Relaxed structures: CsYHgSe3

Biaxial strain was applied to CsYHgSe3 in the (001) plane. Positive strain is tensile. The atoms and the rest of the lattice relaxed, so that the only stress is the imposed one.

CsYHgSe3 (Cmcm), relaxed in LDA (CP2K):
{"group": "Cmcm", "cell": {"a": 4.168, "b": 15.504, "c": 10.835}, "sites": [["Cs", "4c", 0, 0.2533, 0.25], ["Hg", "4c", 0, 0.4542, 0.75], ["Se", "4c", 0, 0.0635, 0.75], ["Se", "8f", 0, 0.3765, 0.5394], ["Y", "4a", 0, 0, 0]]}

CsYHgSe3 (Cmcm), -1% biaxial strain in the (001) plane, relaxed in r2SCAN (VASP):
{"group": "Cmcm", "cell": {"a": 4.23, "b": 15.989, "c": 11.154}, "sites": [["Cs", "4c", 0, 0.2569, 0.25], ["Hg", "4c", 0, 0.4505, 0.75], ["Se", "4c", 0, 0.0591, 0.75], ["Se", "8f", 0, 0.3788, 0.5406], ["Y", "4a", 0, 0, 0]]}

CsYHgSe3 (Cmcm), -1% biaxial strain in the (001) plane, relaxed in PBEsol (VASP):
{"group": "Cmcm", "cell": {"a": 4.171, "b": 15.737, "c": 10.964}, "sites": [["Cs", "4c", 0, 0.2542, 0.25], ["Hg", "4c", 0, 0.4543, 0.75], ["Se", "4c", 0, 0.0634, 0.75], ["Se", "8f", 0, 0.3773, 0.5406], ["Y", "4a", 0, 0, 0]]}

CsYHgSe3 (Cmcm), -1% biaxial strain in the (001) plane, relaxed in LDA (CP2K):
{"group": "Cmcm", "cell": {"a": 4.126, "b": 15.35, "c": 10.869}, "sites": [["Cs", "4c", 0, 0.254, 0.25], ["Hg", "4c", 0, 0.4525, 0.75], ["Se", "4c", 0, 0.0634, 0.75], ["Se", "8f", 0, 0.3747, 0.5394], ["Y", "4a", 0, 0, 0]]}

CsYHgSe3 (Cmcm), +1% biaxial strain in the (001) plane, relaxed in r2SCAN (VASP):
{"group": "Cmcm", "cell": {"a": 4.316, "b": 16.312, "c": 11.091}, "sites": [["Cs", "4c", 0, 0.2563, 0.25], ["Hg", "4c", 0, 0.4527, 0.75], ["Se", "4c", 0, 0.0583, 0.75], ["Se", "8f", 0, 0.3821, 0.54], ["Y", "4a", 0, 0, 0]]}

CsYHgSe3 (Cmcm), +1% biaxial strain in the (001) plane, relaxed in PBEsol (VASP):
{"group": "Cmcm", "cell": {"a": 4.255, "b": 16.055, "c": 10.904}, "sites": [["Cs", "4c", 0, 0.2531, 0.25], ["Hg", "4c", 0, 0.4573, 0.75], ["Se", "4c", 0, 0.063, 0.75], ["Se", "8f", 0, 0.3808, 0.5403], ["Y", "4a", 0, 0, 0]]}

CsYHgSe3 (Cmcm), +1% biaxial strain in the (001) plane, relaxed in LDA (CP2K):
{"group": "Cmcm", "cell": {"a": 4.21, "b": 15.661, "c": 10.802}, "sites": [["Cs", "4c", 0, 0.2526, 0.25], ["Hg", "4c", 0, 0.4558, 0.75], ["Se", "4c", 0, 0.0634, 0.75], ["Se", "8f", 0, 0.3782, 0.5392], ["Y", "4a", 0, 0, 0]]}

CsYHgSe3 (Cmcm), +2% biaxial strain in the (001) plane, relaxed in r2SCAN (VASP):
{"group": "Cmcm", "cell": {"a": 4.358, "b": 16.474, "c": 11.062}, "sites": [["Cs", "4c", 0, 0.2562, 0.25], ["Hg", "4c", 0, 0.4536, 0.75], ["Se", "4c", 0, 0.0577, 0.75], ["Se", "8f", 0, 0.3836, 0.5395], ["Y", "4a", 0, 0, 0]]}

CsYHgSe3 (Cmcm), +2% biaxial strain in the (001) plane, relaxed in PBEsol (VASP):
{"group": "Cmcm", "cell": {"a": 4.297, "b": 16.214, "c": 10.875}, "sites": [["Cs", "4c", 0, 0.2526, 0.25], ["Hg", "4c", 0, 0.4586, 0.75], ["Se", "4c", 0, 0.0626, 0.75], ["Se", "8f", 0, 0.3825, 0.5401], ["Y", "4a", 0, 0, 0]]}

CsYHgSe3 (Cmcm), +2% biaxial strain in the (001) plane, relaxed in LDA (CP2K):
{"group": "Cmcm", "cell": {"a": 4.251, "b": 15.816, "c": 10.77}, "sites": [["Cs", "4c", 0, 0.2519, 0.25], ["Hg", "4c", 0, 0.4573, 0.75], ["Se", "4c", 0, 0.0633, 0.75], ["Se", "8f", 0, 0.3799, 0.5391], ["Y", "4a", 0, 0, 0]]}

CsYHgSe3 (Cmcm), +2% biaxial strain in the (001) plane, other dimensions held, relaxed in r2SCAN (VASP):
{"group": "Cmcm", "cell": {"a": 4.358, "b": 16.474, "c": 11.122}, "sites": [["Cs", "4c", 0, 0.2565, 0.25], ["Hg", "4c", 0, 0.4534, 0.75], ["Se", "4c", 0, 0.0574, 0.75], ["Se", "8f", 0, 0.3838, 0.5401], ["Y", "4a", 0, 0, 0]]}

CsYHgSe3 (Cmcm), +2% biaxial strain in the (001) plane, other dimensions held, relaxed in PBEsol (VASP):
{"group": "Cmcm", "cell": {"a": 4.297, "b": 16.214, "c": 10.933}, "sites": [["Cs", "4c", 0, 0.2529, 0.25], ["Hg", "4c", 0, 0.4583, 0.75], ["Se", "4c", 0, 0.0623, 0.75], ["Se", "8f", 0, 0.3826, 0.5406], ["Y", "4a", 0, 0, 0]]}

CsYHgSe3 (Cmcm), +2% biaxial strain in the (001) plane, other dimensions held, relaxed in LDA (CP2K):
{"group": "Cmcm", "cell": {"a": 4.251, "b": 15.816, "c": 10.835}, "sites": [["Cs", "4c", 0, 0.2523, 0.25], ["Hg", "4c", 0, 0.4568, 0.75], ["Se", "4c", 0, 0.0628, 0.75], ["Se", "8f", 0, 0.38, 0.5396], ["Y", "4a", 0, 0, 0]]}
